Relaxed structures from a DFT study of Si on B's site in BN (F-43m)

They can include metastable forms and reference structures, such as a clean host or a free molecule. Learned potentials proposed many of the starting structures, and made any amorphous part.

A periodic cell (B63N64Si, charge +1), relaxed in r2SCAN:
128
Lattice="-7.2194 0 7.2194 0 7.2194 7.2194 -7.2194 7.2194 0" pbc="T T T"
Si -0.001 -0.001 0.001
B -1.839 1.839 0.003
B -3.61 3.61 0.002
B -5.379 5.379 0.003
B -1.838 0.003 1.839
B -3.616 1.809 1.81
B -0.003 1.839 1.841
B -5.411 3.603 1.809
B -1.808 3.615 1.811
B -7.216 5.378 1.841
B -3.604 5.409 1.81
B -5.38 7.217 1.84
N -2.708 2.707 2.708
N -4.512 4.511 2.707
N -6.315 6.316 2.708
N -8.123 8.122 2.709
B -5.411 1.808 3.605
B -1.808 1.808 3.617
B -7.218 3.61 3.61
B -3.61 3.609 3.611
B -0.001 3.61 3.61
B -9.026 5.413 3.617
B -5.411 5.41 3.616
B -1.809 5.41 3.606
B -10.829 7.218 3.61
B -7.219 7.219 3.619
B -3.609 7.218 3.611
B -5.413 9.025 3.616
N -4.512 2.707 4.511
N -6.316 4.511 4.511
N -2.707 4.51 4.511
N -8.122 6.316 4.51
N -4.513 6.316 4.51
N -9.928 8.122 4.51
N -6.316 8.123 4.511
N -8.122 9.926 4.51
B -5.38 0 5.381
B -7.218 1.84 5.381
B -3.604 1.808 5.412
B -9.026 3.615 5.414
B -5.41 3.615 5.412
B -1.807 3.603 5.411
B -10.821 5.413 5.414
B -7.218 5.416 5.416
B -3.616 5.41 5.41
B -0.002 5.379 5.38
B -9.023 7.22 5.415
B -5.416 7.218 5.417
B -1.84 7.217 5.381
B -7.222 9.021 5.417
B -3.617 9.026 5.414
B -5.413 10.822 5.414
N -6.315 2.708 6.315
N -8.122 4.512 6.315
N -4.511 4.512 6.315
N -9.926 6.318 6.316
N -6.316 6.316 6.316
N -2.71 6.314 6.314
N -11.73 8.123 6.314
N -8.123 8.12 6.317
N -4.512 8.123 6.316
N -9.927 9.928 6.314
N -6.316 9.926 6.315
N -8.122 11.728 6.315
B -7.22 3.616 7.22
B -3.61 3.609 7.22
B -9.023 5.415 7.221
B -5.415 5.414 7.219
B -1.838 5.38 7.218
B -10.822 7.219 7.22
B -7.219 7.218 7.22
B -3.617 7.219 7.22
B -9.024 9.023 7.219
B -5.417 9.023 7.222
B -12.599 9.057 7.219
B -7.219 10.819 7.22
N -8.123 2.709 8.122
N -9.926 4.511 8.122
N -6.317 4.511 8.121
N -11.729 6.314 8.123
N -8.122 6.316 8.12
N -4.511 6.316 8.12
N -9.926 8.121 8.121
N -6.317 8.12 8.121
N -2.711 8.124 8.123
N -11.721 9.936 8.12
N -8.122 9.925 8.121
N -4.511 9.927 8.121
N -9.936 11.722 8.119
N -6.315 11.729 8.121
N -13.477 8.182 8.182
N -8.181 13.474 8.183
B -5.413 3.616 9.027
B -7.221 5.415 9.023
B -3.617 5.412 9.027
B -9.023 7.217 9.024
B -5.415 7.22 9.024
B -10.822 9.024 9.026
B -7.217 9.023 9.024
B -9.026 10.822 9.026
N -8.123 4.512 9.926
N -9.927 6.314 9.926
N -6.317 6.316 9.925
N -11.72 8.119 9.936
N -8.121 8.122 9.925
N -4.511 8.122 9.926
N -13.538 9.936 9.936
N -9.926 9.925 9.925
N -6.315 9.927 9.926
N -11.732 11.731 9.926
N -8.122 11.721 9.936
N -9.936 13.538 9.934
B -5.413 5.413 10.823
B -7.219 7.219 10.822
B -9.026 9.025 10.823
B -10.829 10.828 10.83
N -8.123 6.316 11.728
N -9.936 8.121 11.721
N -6.316 8.123 11.729
N -11.732 9.925 11.731
N -8.121 9.937 11.72
N -13.536 11.721 11.72
N -9.926 11.731 11.731
N -11.721 13.536 11.721
N -8.183 8.183 13.473
N -9.937 9.936 13.537
N -11.721 11.721 13.535
N -13.476 13.473 13.475

A periodic cell (B63N64Si, charge -1), relaxed in r2SCAN:
128
Lattice="-7.2194 0 7.2194 0 7.2194 7.2194 -7.2194 7.2194 0" pbc="T T T"
B -0.01 1.81 1.801
B -9.052 7.21 1.848
B -5.415 7.221 1.805
B -7.23 5.385 1.856
N -2.712 2.709 2.704
N -4.514 4.513 2.705
N -6.318 6.312 2.712
N -8.13 8.124 2.711
B -1.809 1.809 3.609
B -3.611 3.614 3.61
B -5.409 5.421 3.614
B -7.221 7.219 3.609
N -4.515 2.709 4.507
N -6.319 4.516 4.509
N -2.71 4.515 4.51
N -8.128 6.316 4.507
N -4.516 6.321 4.509
N -9.931 8.122 4.508
N -6.322 8.121 4.506
N -8.126 9.922 4.507
B -3.612 1.809 5.412
B -7.239 1.871 5.383
B -5.413 3.617 5.414
B -7.223 5.416 5.412
B -3.618 5.425 5.415
B -12.592 7.211 5.387
B -9.028 7.219 5.412
B -5.41 7.221 5.41
B -7.221 9.021 5.411
B -9.026 10.822 5.415
B -7.223 12.62 5.406
B -1.502 6.932 5.724
N -6.315 2.727 6.307
N -8.128 4.516 6.31
N -4.519 4.512 6.312
N -9.932 6.317 6.311
N -6.322 6.317 6.312
N -2.747 6.278 6.346
N -11.728 8.123 6.308
N -8.127 8.12 6.312
N -4.514 8.121 6.308
N -9.932 9.923 6.312
N -6.317 9.92 6.312
N -8.12 11.692 6.318
Si -0.143 7.103 7.08
B -5.419 1.811 7.212
B -9.054 1.866 7.199
B -7.224 3.618 7.216
B -3.619 3.606 7.219
B -12.587 5.385 7.208
B -9.028 5.415 7.217
B -5.417 5.416 7.216
B -1.81 5.405 7.214
B -10.831 7.219 7.219
B -7.223 7.218 7.217
B -3.615 7.213 7.204
B -9.03 9.023 7.219
B -5.413 9.017 7.209
B -7.223 10.815 7.217
N -8.132 2.727 8.123
N -9.93 4.516 8.12
N -6.323 4.516 8.117
N -11.728 6.311 8.119
N -8.127 6.318 8.117
N -4.519 6.316 8.12
N -13.53 8.129 8.128
N -9.932 8.121 8.117
N -6.321 8.119 8.118
N -2.708 8.121 8.114
N -11.744 9.925 8.109
N -8.126 9.92 8.121
N -4.514 9.924 8.116
N -9.947 11.706 8.127
N -6.317 11.729 8.121
N -8.19 13.457 8.265
B -9.026 3.618 9.027
B -5.424 3.606 9.017
B -10.826 5.421 9.031
B -7.225 5.416 9.023
B -3.621 5.405 9.02
B -9.03 7.22 9.031
B -5.419 7.215 9.021
B -10.843 9.025 9.02
B -7.23 9.018 9.027
B -3.613 9.024 9.019
B -9.042 10.819 9.023
B -5.415 10.825 9.024
N -8.127 4.513 9.92
N -9.929 6.32 9.924
N -6.32 6.317 9.92
N -11.754 8.121 9.905
N -8.13 8.121 9.923
N -4.516 8.122 9.921
N -13.552 9.925 9.915
N -9.94 9.935 9.904
N -6.321 9.925 9.923
N -11.743 11.727 9.915
N -8.127 11.711 9.941
N -9.949 13.535 9.939
B -7.222 3.607 10.821
B -9.024 5.427 10.825
B -5.419 5.406 10.818
B -7.236 7.215 10.825
B -3.617 7.215 10.823
B -10.82 7.254 10.839
B -12.64 9.025 10.817
B -9.068 9.01 10.836
B -5.42 9.025 10.826
B -10.842 10.822 10.817
B -7.232 10.827 10.827
B -9.034 12.627 10.83
N -8.093 6.283 11.696
N -6.324 8.122 11.729
N -9.999 8.183 11.656
N -11.753 9.935 11.719
N -8.132 9.952 11.703
N -13.531 11.707 11.709
N -9.936 11.732 11.722
N -11.719 13.534 11.709
B -10.821 9.008 12.59
B -12.637 10.82 12.617
B -9.036 10.832 12.623
B -10.828 12.626 12.625
N -8.171 8.331 13.481
N -9.954 9.951 13.526
N -11.717 11.71 13.53
N -13.395 13.459 13.464
B -10.831 10.827 14.426

A periodic cell (B63N64Si, atomic moments summing to 0.3 μB), relaxed in r2SCAN:
128
Lattice="-7.2194 0 7.2194 0 7.2194 7.2194 -7.2194 7.2194 0" pbc="T T T"
B -3.613 1.808 1.813
B -5.411 3.606 1.813
B -1.807 3.614 1.813
B -7.215 5.385 1.846
B -3.603 5.412 1.813
B -9.054 7.223 1.846
B -5.382 7.217 1.848
B -7.221 9.054 1.847
N -2.707 2.708 2.709
N -4.511 4.511 2.707
N -6.313 6.315 2.713
N -8.123 8.124 2.714
B -3.608 0 3.608
B -5.411 1.807 3.602
B -1.808 1.809 3.615
B -7.218 3.609 3.608
B -3.609 3.611 3.61
B -9.026 5.413 3.614
B -5.41 5.41 3.615
B -7.218 7.219 3.617
B -5.412 9.026 3.615
N -4.51 2.707 4.512
N -6.316 4.511 4.513
N -2.706 4.512 4.512
N -8.122 6.316 4.513
N -4.511 6.316 4.513
N -9.925 8.123 4.513
N -6.315 8.123 4.513
N -8.121 9.928 4.512
B -7.217 1.834 5.392
B -9.024 3.614 5.416
B -5.41 3.614 5.418
B -10.821 5.414 5.415
B -7.217 5.415 5.42
B -3.614 5.411 5.417
B -12.602 7.221 5.391
B -9.023 7.221 5.42
B -5.415 7.218 5.42
B -1.839 7.218 5.389
B -10.822 9.027 5.418
B -7.219 9.023 5.42
B -3.615 9.025 5.417
B -9.026 10.825 5.418
B -5.412 10.824 5.416
B -7.218 12.602 5.39
N -6.316 2.711 6.315
N -8.122 4.511 6.316
N -4.511 4.511 6.317
N -9.925 6.316 6.316
N -6.316 6.316 6.317
N -2.712 6.316 6.316
N -11.725 8.121 6.316
N -8.121 8.122 6.317
N -4.512 8.122 6.316
N -9.926 9.928 6.317
N -6.315 9.927 6.315
N -8.12 11.728 6.316
B -5.387 1.831 7.214
B -10.828 3.61 7.219
B -7.218 3.615 7.218
B -3.608 3.61 7.219
B -9.022 5.415 7.219
B -5.414 5.415 7.218
B -1.832 5.387 7.214
B -10.82 7.22 7.218
B -7.218 7.219 7.219
B -3.616 7.219 7.217
B -9.023 9.024 7.218
B -5.415 9.024 7.219
B -1.839 9.056 7.217
B -7.217 10.824 7.218
N -8.122 2.709 8.123
N -9.925 4.512 8.121
N -6.316 4.511 8.122
N -11.727 6.315 8.123
N -8.121 6.316 8.121
N -4.512 6.317 8.122
N -9.925 8.122 8.122
N -6.316 8.122 8.12
N -2.71 8.123 8.124
N -11.722 9.934 8.121
N -8.121 9.927 8.121
N -4.511 9.927 8.122
N -9.934 11.725 8.122
N -6.315 11.731 8.123
N -13.478 8.177 8.191
N -8.176 13.483 8.187
B -7.219 5.415 9.027
B -9.023 7.219 9.027
B -5.414 7.221 9.027
B -10.822 9.026 9.03
B -7.217 9.024 9.027
B -12.631 10.834 9.03
B -9.024 10.825 9.03
B -10.833 12.633 9.03
N -8.121 4.511 9.925
N -9.925 6.316 9.925
N -6.315 6.316 9.924
N -11.72 8.121 9.938
N -8.121 8.122 9.924
N -4.511 8.123 9.925
N -13.536 9.936 9.937
N -9.925 9.927 9.925
N -6.315 9.927 9.925
N -11.73 11.732 9.925
N -8.12 11.723 9.937
N -9.935 13.539 9.936
B -7.218 3.61 10.828
B -9.026 5.411 10.822
B -5.412 5.414 10.82
B -10.827 7.219 10.827
B -7.218 7.219 10.817
B -9.025 9.025 10.82
B -10.828 10.83 10.827
N -8.121 6.317 11.726
N -9.937 8.121 11.719
N -6.315 8.122 11.725
N -11.73 9.927 11.732
N -8.12 9.935 11.72
N -13.535 11.722 11.719
N -9.925 11.731 11.731
N -11.72 13.539 11.72
N -8.193 8.188 13.47
N -9.937 9.937 13.535
N -11.718 11.721 13.535
N -13.467 13.468 13.472
Si -7.214 7.223 14.419
B -12.599 12.6 14.436

A periodic cell (B63N64Si, charge -1), relaxed in r2SCAN:
128
Lattice="-7.2194 0 7.2194 0 7.2194 7.2194 -7.2194 7.2194 0" pbc="T T T"
N -2.721 2.72 2.688
N -4.525 4.524 2.688
N -6.324 6.321 2.707
N -8.143 8.14 2.707
B -1.817 1.821 3.6
B -3.62 3.625 3.595
B -5.424 5.428 3.601
B -7.234 7.23 3.599
N -4.523 2.722 4.49
N -6.33 4.523 4.494
N -2.719 4.526 4.492
N -8.138 6.327 4.496
N -4.529 6.328 4.493
N -9.941 8.135 4.494
N -6.334 8.131 4.496
N -8.137 9.936 4.492
B -5.373 0.008 5.365
B -3.617 1.826 5.401
B -7.238 1.871 5.365
B -5.42 3.628 5.401
B -1.819 3.616 5.407
B -7.232 5.426 5.396
B -3.628 5.426 5.407
B -9.039 7.232 5.397
B -5.428 7.23 5.397
B -7.235 9.037 5.397
N -6.328 2.73 6.292
N -8.138 4.524 6.295
N -4.527 4.524 6.3
N -9.941 6.327 6.296
N -6.332 6.328 6.297
N -2.759 6.357 6.261
N -11.735 8.137 6.292
N -8.137 8.132 6.297
N -4.53 8.135 6.296
N -9.942 9.937 6.3
N -6.33 9.935 6.296
N -8.108 11.702 6.261
B -1.505 5.736 6.906
Si -0.146 7.098 7.085
B -5.422 1.823 7.202
B -7.233 3.625 7.201
B -3.608 3.638 7.237
B -9.039 5.426 7.201
B -5.42 5.424 7.202
B -10.84 7.233 7.201
B -7.233 7.232 7.2
B -3.625 7.22 7.197
B -9.04 9.044 7.201
B -5.43 9.035 7.197
B -7.245 10.838 7.197
N -8.141 2.726 8.103
N -9.941 4.523 8.102
N -6.333 4.523 8.1
N -11.738 6.323 8.103
N -8.137 6.328 8.099
N -4.526 6.324 8.1
N -9.942 8.132 8.1
N -6.331 8.134 8.1
N -2.716 8.13 8.101
N -13.534 8.15 8.115
N -11.762 9.922 8.1
N -8.14 9.938 8.1
N -4.526 9.938 8.101
N -6.334 11.748 8.101
N -10.009 11.675 8.162
N -8.187 13.498 8.307
B -7.24 1.817 9.013
B -9.038 3.624 9.009
B -5.43 3.612 9.006
B -10.84 5.427 9.009
B -7.232 5.425 9.005
B -3.611 5.385 8.988
B -12.648 7.225 9.013
B -9.04 7.233 9.004
B -5.422 7.225 9
B -10.853 9.034 9.006
B -7.24 9.042 9
B -3.622 9.033 9.004
B -5.431 10.842 9.004
B -9.08 10.854 8.988
B -7.251 12.619 9.069
B -9.066 14.433 9.069
N -8.137 4.523 9.903
N -9.943 6.328 9.902
N -6.328 6.329 9.899
N -11.754 8.125 9.905
N -8.137 8.137 9.899
N -4.524 8.135 9.903
N -13.56 9.931 9.905
N -9.951 9.923 9.913
N -6.33 9.941 9.903
N -11.761 11.734 9.913
N -8.142 11.72 9.931
N -9.964 13.542 9.932
B -7.23 3.618 10.809
B -9.035 5.431 10.804
B -5.427 5.411 10.8
B -10.848 7.235 10.808
B -7.234 7.231 10.795
B -3.624 7.221 10.808
B -12.655 9.03 10.808
B -9.053 9.039 10.798
B -5.426 9.039 10.806
B -10.852 10.832 10.804
B -7.243 10.841 10.808
B -9.045 12.638 10.813
N -8.132 6.336 11.676
N -9.958 8.146 11.681
N -6.328 8.137 11.706
N -11.754 9.931 11.708
N -8.139 9.956 11.692
N -13.539 11.727 11.682
N -9.944 11.74 11.711
N -11.727 13.546 11.692
B -7.246 5.43 12.616
B -9.043 7.226 12.608
B -10.85 9.032 12.604
B -12.653 10.836 12.603
B -9.044 10.845 12.608
B -10.839 12.639 12.608
N -8.203 8.282 13.432
N -13.399 13.483 13.433
N -9.959 9.954 13.513
N -11.73 11.725 13.513
B -9.063 9.08 14.41
B -10.845 10.839 14.414
B -12.603 12.62 14.411

A periodic cell (B139N140Si, charge +1), relaxed in r2SCAN:
280
Lattice="0 -10.829 -7.2194 10.829 7.2194 0 7.2194 0 10.829" pbc="T T T"
N 0.969 -9.861 -6.251
N 2.72 -8.109 -6.316
N 9.861 -4.576 -6.252
B 3.621 -9.021 -5.411
B 1.808 -7.208 -5.412
B 5.415 -7.219 -5.414
B 7.209 -5.417 -5.412
B 8.986 -3.606 -5.376
B 10.826 -1.767 -5.376
N 2.72 -9.926 -4.499
N 0.904 -8.108 -4.499
N 4.514 -8.121 -4.51
N 2.709 -6.315 -4.511
N 6.316 -6.318 -4.511
N 4.512 -4.511 -4.513
N 8.108 -4.513 -4.499
N 6.315 -2.706 -4.51
N 9.924 -2.704 -4.507
B 1.807 -9.021 -3.598
B 3.612 -7.217 -3.608
B 7.219 -7.221 -3.608
B 1.805 -5.414 -3.61
B 5.413 -5.414 -3.609
B 9.021 -5.417 -3.599
B 3.611 -3.61 -3.611
B 7.21 -3.608 -3.6
B 10.828 -3.61 -3.6
B 5.415 -1.803 -3.61
B 9.017 -1.798 -3.6
B 10.827 0.009 -3.6
N 2.708 -8.12 -2.706
N 6.317 -8.122 -2.707
N 4.513 -6.316 -2.706
N 8.121 -6.317 -2.706
N 2.708 -4.513 -2.708
N 6.314 -4.511 -2.704
N 9.927 -4.511 -2.705
N 4.514 -2.708 -2.708
N 8.119 -2.706 -2.704
N 11.73 -2.707 -2.706
N 6.316 -0.901 -2.707
N 9.925 -0.9 -2.704
N 8.12 0.902 -2.707
N 11.731 0.905 -2.704
B 3.609 -9.024 -1.805
B 5.415 -7.218 -1.806
B 3.611 -5.416 -1.804
B 7.22 -5.412 -1.804
B 10.83 -5.416 -1.802
B 1.808 -3.62 -1.807
B 5.415 -3.61 -1.803
B 9.022 -3.608 -1.801
B 12.633 -3.61 -1.804
B 3.621 -1.808 -1.808
B 7.218 -1.803 -1.802
B 10.827 -1.803 -1.801
B 5.417 0.001 -1.806
B 9.021 0.001 -1.802
B 12.633 0.001 -1.802
B 7.217 1.803 -1.806
B 10.827 1.803 -1.804
N 0.969 -0.968 -0.968
N 4.511 -8.121 -0.904
N 8.123 -8.12 -0.904
N 2.707 -6.317 -0.902
N 6.318 -6.313 -0.906
N 9.927 -6.316 -0.903
N 4.516 -4.515 -0.902
N 8.122 -4.511 -0.902
N 11.731 -4.512 -0.904
N 2.72 -2.72 -0.903
N 6.317 -2.707 -0.901
N 9.927 -2.707 -0.903
N 13.533 -2.707 -0.905
N 4.514 -0.902 -0.902
N 8.121 -0.902 -0.901
N 11.73 -0.902 -0.902
N 6.316 0.902 -0.902
N 9.925 0.903 -0.902
N 8.119 2.704 -0.903
N 11.731 2.706 -0.901
N 9.924 4.507 -0.905
B 5.412 -9.021 -0.01
B 3.608 -7.218 -0.001
B 7.221 -7.209 -0.01
B 5.417 -5.414 0
B 9.026 -5.412 -0.001
B 12.632 -5.416 -0.002
B 3.619 -3.619 0.001
B 7.221 -3.608 0.001
B 10.828 -3.609 0
B 14.429 -3.611 -0.009
B 1.843 -1.843 0.004
B 5.418 -1.807 0.002
B 9.024 -1.805 0.001
B 12.631 -1.804 -0.001
Si 0.001 0 0.001
B 3.619 -0.001 0.001
B 7.219 -0.001 0
B 10.827 -0.001 0.001
B 5.416 1.804 -0.001
B 9.022 1.801 0
B 12.635 1.802 0.002
B 7.21 3.6 -0.002
B 10.829 3.601 0.001
B 8.987 5.376 -0.003
N 6.317 -8.108 0.889
N 4.511 -6.315 0.902
N 8.123 -6.314 0.9
N 11.731 -6.317 0.9
N 2.709 -4.514 0.904
N 6.318 -4.511 0.903
N 9.927 -4.511 0.902
N 13.534 -4.513 0.9
N 4.515 -2.71 0.904
N 8.122 -2.707 0.903
N 11.731 -2.707 0.902
N 15.328 -2.706 0.889
N 2.712 -0.905 0.905
N 6.317 -0.903 0.903
N 9.926 -0.903 0.902
N 13.534 -0.901 0.901
N 4.513 0.902 0.902
N 8.121 0.901 0.902
N 11.73 0.903 0.903
N 6.314 2.704 0.902
N 9.926 2.706 0.902
N 8.108 4.499 0.903
N 11.734 4.507 0.906
B 7.223 -8.986 1.767
B 5.412 -7.208 1.802
B 9.031 -7.21 1.798
B 7.221 -5.411 1.803
B 10.83 -5.412 1.802
B 5.417 -3.611 1.807
B 9.024 -3.609 1.804
B 12.63 -3.61 1.802
B 16.206 -3.613 1.767
B 3.619 -1.811 1.811
B 7.22 -1.806 1.805
B 10.828 -1.805 1.805
B 14.427 -1.801 1.802
B 1.843 -0.004 1.843
B 5.418 -0.002 1.807
B 9.024 -0.001 1.805
B 12.631 0.001 1.805
B 7.219 1.801 1.805
B 10.829 1.801 1.807
B 14.439 1.805 1.807
B 9.021 3.598 1.808
B 12.64 3.6 1.812
B 10.832 5.377 1.843
N 6.251 -9.861 2.642
N 8.124 -8.116 2.705
N 6.317 -6.315 2.707
N 9.929 -6.314 2.706
N 4.513 -4.513 2.709
N 8.122 -4.512 2.707
N 11.732 -4.511 2.706
N 15.337 -4.514 2.705
N 6.318 -2.708 2.708
N 9.926 -2.707 2.707
N 13.535 -2.707 2.707
N 4.515 -0.904 2.71
N 8.122 -0.903 2.707
N 11.731 -0.902 2.707
N 15.328 -0.889 2.706
N 6.317 0.901 2.708
N 9.926 0.902 2.708
N 13.533 0.905 2.708
N 8.12 2.705 2.708
N 11.731 2.706 2.709
N 9.926 4.499 2.72
N 13.538 4.51 2.709
N 11.734 6.314 2.712
B 9.062 -8.986 3.606
B 7.219 -7.21 3.61
B 10.838 -7.21 3.608
B 5.413 -5.412 3.611
B 9.026 -5.411 3.608
B 12.632 -5.414 3.608
B 7.22 -3.61 3.609
B 10.828 -3.608 3.608
B 14.429 -3.609 3.61
B 5.417 -1.808 3.611
B 9.024 -1.805 3.609
B 12.631 -1.803 3.609
B 16.205 -1.766 3.613
B 3.619 -0.002 3.618
B 7.221 -0.002 3.609
B 10.829 0 3.61
B 14.429 0.009 3.611
B 5.417 1.804 3.611
B 9.024 1.802 3.611
B 12.633 1.805 3.611
B 10.83 3.6 3.619
B 14.44 3.607 3.612
B 12.64 5.408 3.619
N 8.122 -6.316 4.511
N 11.734 -6.314 4.511
N 6.317 -4.513 4.512
N 9.927 -4.512 4.511
N 13.535 -4.511 4.512
N 4.512 -2.709 4.512
N 8.122 -2.708 4.512
N 11.732 -2.707 4.511
N 15.337 -2.705 4.514
N 6.318 -0.904 4.512
N 9.927 -0.903 4.511
N 13.534 -0.9 4.513
N 17.143 -0.898 4.515
N 4.515 0.901 4.515
N 8.122 0.901 4.512
N 11.732 0.903 4.513
N 15.339 0.905 4.513
N 9.927 2.704 4.515
N 13.536 2.706 4.513
N 11.732 4.51 4.514
N 13.539 6.316 4.514
B 7.218 -5.413 5.414
B 10.83 -5.412 5.414
B 5.413 -3.612 5.412
B 9.025 -3.61 5.411
B 12.631 -3.607 5.415
B 7.22 -1.807 5.411
B 10.83 -1.805 5.412
B 14.43 -1.799 5.42
B 5.416 -0.002 5.413
B 9.026 0 5.411
B 12.633 0.002 5.414
B 16.237 0.009 5.421
B 7.221 1.806 5.412
B 10.831 1.804 5.414
B 14.437 1.806 5.416
B 9.026 3.61 5.415
B 12.635 3.609 5.416
B 14.439 5.41 5.414
N 8.121 -4.515 6.314
N 6.316 -2.71 6.314
N 9.928 -2.708 6.315
N 8.122 -0.903 6.316
N 11.734 -0.901 6.314
N 15.339 -0.901 6.318
N 6.318 0.902 6.316
N 9.929 0.903 6.315
N 13.536 0.903 6.317
N 17.144 0.904 6.319
N 11.733 2.707 6.316
N 15.34 2.707 6.317
N 13.536 4.511 6.318
N 15.339 6.315 6.314
B 7.218 -3.619 7.21
B 9.028 -1.808 7.208
B 7.22 0 7.21
B 10.838 0.001 7.211
B 14.436 0.003 7.221
B 9.031 1.81 7.21
B 12.635 1.806 7.218
B 16.239 1.805 7.22
B 10.832 3.611 7.216
B 14.437 3.608 7.218
B 16.238 5.408 7.21
N 8.123 -2.721 8.108
N 6.315 -0.905 8.117
N 9.94 -0.903 8.109
N 8.124 0.905 8.117
N 11.734 0.904 8.12
N 9.929 2.709 8.12
N 13.536 2.707 8.12
N 17.144 2.705 8.12
N 15.339 4.511 8.12
B 7.217 -1.843 8.986
B 9.063 0.004 8.986
B 10.838 1.811 9.018
B 12.633 3.609 9.02
B 16.236 3.6 9.018
B 14.43 5.409 9.018
N 9.932 0.904 9.925
N 11.733 2.709 9.925
N 13.534 4.51 9.925
